Crystal record: PdGeS2Se (C2/m)

The starting structure is a calculated one from the Open Quantum Materials Database.

How was it computed?
VASP relaxed the cell in r2SCAN+rVV10, with PBE PAW potentials (S, Ge_d, Se, Pd), a 500 eV cutoff, Gaussian smearing of 0.02 eV. That geometry also served for the hybrid HSE06 (VASP). A copy was also relaxed with rev-vdW-DF2 (VASP).

Computing times, on virtual CPUs of a shared Intel Xeon server
Method | k-points | One run
r2SCAN+rVV10 (VASP) | 7×7×3 | not given
rev-vdW-DF2 (VASP) | 7×7×3 | not given
revTPSS (VASP) | 7×7×3 | not given
HLE17 (VASP) | 7×7×3 | not given
MN12-SX (VASP) | 4×4×2 | not given
HSE06 (VASP) | 4×4×2 | not given
PBEsol+DMFT (w2dynamics) | 10×10×4 | 19 min on 8 CPUs
One run is the wall time to compute the 10-atom cell from scratch, at fixed geometry with those k-points, plus any analysis of its bands, orbitals and charges, which differs between methods. DMFT's k-points and times are for primitive cells, which can have fewer atoms, and one run covers its bands and all the iterations of its loop.

The formation energy's elemental references include the S8 molecule.

Where are the atoms?
The crystal is monoclinic, C2/m (No. 12), with a = 14.322 Å, b = 3.503 Å, c = 9.364 Å, β = 107.5°. Its sites are S 4i (0.8708, 0, 0.035), 4i (0.3250, 0, 0.346); Ge 4i (0.4154, 0, 0.190); Se 4i (0.5889, 0, 0.293); Pd 4i (0.1178, 0, 0.483). Ge has 3 S at 2.23 to 2.24 and 1 Se at 2.38 Å; Pd has 2 S at 2.34 and 2 Se at 2.44 Å.

What does the calculation predict?
Property | Method and value
Band gap (eV) | r2SCAN+rVV10 gives 1.23, HSE06 gives 2.05, rev-vdW-DF2 gives 0.93
Formation energy (eV/atom) | r2SCAN+rVV10 gives −0.442, rev-vdW-DF2 gives −0.381
Volume per atom (Å³) | r2SCAN+rVV10 gives 22.40, rev-vdW-DF2 gives 22.47
Harmonic-mean electron mass (m_e) | r2SCAN+rVV10 gives 0.401, rev-vdW-DF2 gives 0.355
Harmonic-mean hole mass (m_e) | r2SCAN+rVV10 gives 1.35, rev-vdW-DF2 gives 1.25

In r2SCAN+rVV10 the gap is indirect; the valence edge is mainly S p and Pd d. HLE17 in the program VASP disagrees on the harmonic-mean electron mass, giving 0.524 m_e. Dynamical mean-field theory (PBEsol+DMFT in w2dynamics; U = 5.1 eV and J = 0.7 eV on Pd d; a static U of 3 eV on S p and 3 eV on Se p) describes the paramagnet at 600 K. Such results depend on U and J, and a gap is typically 0.6 eV off. The paramagnet is an insulator, whose states are 34% Pd d just below the gap and 34% just above. It has a gap of about 1.2 eV and no large unscreened d moment.